Crystal record: Ta3CrW2C3 (P3m1)

Ta3CrW2C3 was derived from Ta3NbW2C3 (P3m1; itself made from Ta2C by substitution) by rearranging the Nb and W atoms into a pattern of space group P3m1, then replacing Nb by Cr.

Our DFT code relaxed the cell in r2SCAN, with our DFT code's soft PAW datasets, plane waves to 500 eV, Gaussian smearing of 0.1 eV. A copy was also relaxed with the hybrid HSE06 (our DFT code) and PBEsol (our DFT code).

Computing times, on virtual CPUs of a shared AMD EPYC server
Method | k-points | One run
r2SCAN (our DFT code) | 11×11×2 | 56 s on 1 CPU
PBEsol (our DFT code) | 11×11×2 | 31 s on 1 CPU
SCAN (VASP) | 11×11×2 | not given
HSE06 (our DFT code) | 10×10×2 | 94 s on 4 CPUs
RPA@r2SCAN (VASP) | n/a | not given
PBEsol+DMFT (w2dynamics) | 14×14×4 | not given
One run is the wall time to compute the 9-atom cell from scratch, at fixed geometry with those k-points, plus any analysis of its bands, orbitals and charges, which differs between methods. The RPA's time for a cell covers about twenty starts of its program, on the primitive cell and several k-meshes, which count as one run. DMFT's k-points and times are for primitive cells, which can have fewer atoms, and one run covers its bands and all the iterations of its loop.

The properties listed below are for a state with no moment on Cr. The formation energy's elemental references include diamond-cubic C. HSE06 tends to make a metal's bands too wide and its moments too large, so a GGA is often nearer to measurement. The density of states is a broadened average over interpolated bands, and can be 20% or more from the value at the Fermi level itself.

The crystal is trigonal (P3m1). Its primitive cell in POSCAR format:
Ta3CrW2C3
1.0
3.0556 0 0
-1.5278 2.6462 0
0 0 14.1024
C W Ta Cr
3 2 3 1
Direct
0.3333 0.6667 0.9935
0.3333 0.6667 0.3347
0.3333 0.6667 0.6755
0 0 0.2515
0 0 0.5901
0.6667 0.3333 0.0825
0.6667 0.3333 0.424
0 0 0.9044
0.6667 0.3333 0.7438

At 0 K, PBEsol finds no imaginary vibration at the zone centre. The RPA's numerical error is about 5 meV per atom in a crystal with a clear gap and 15 in one without, or at times three times that, so it doesn't resolve smaller differences. Its formation energies count from magnetic elements whose own energies can be 0.1 to 0.2 eV per atom off. In RPA@r2SCAN (VASP), at the r2SCAN geometry, this crystal's formation energy from the elements is −0.368 eV/atom.

Formation energy (eV/atom): r2SCAN gives −0.348, HSE06 gives −0.274, PBEsol gives −0.370
Volume per atom (Å³): r2SCAN gives 12.67, HSE06 gives 12.54, PBEsol gives 12.50
Bulk modulus (GPa): r2SCAN gives 286, PBEsol gives 286
Density of states at E_F (states/eV per atom): r2SCAN gives 0.37, HSE06 gives 0.27, PBEsol gives 0.40
Shear modulus (GPa): r2SCAN gives 154, PBEsol gives 154
Debye temperature from elasticity (K): r2SCAN gives 463, PBEsol gives 461

It has no band gap in r2SCAN, and the states at the Fermi level are mainly Ta d, Cr d and W d. It has none in HSE06 either. Dynamical mean-field theory (PBEsol+DMFT in w2dynamics; U = 4.5 eV and J = 0.7 eV on Cr d) describes the paramagnet at 600 K. Such results depend on U and J. The paramagnet is a Fermi liquid. It has a mass enhancement of 1.1 and no large unscreened d moment.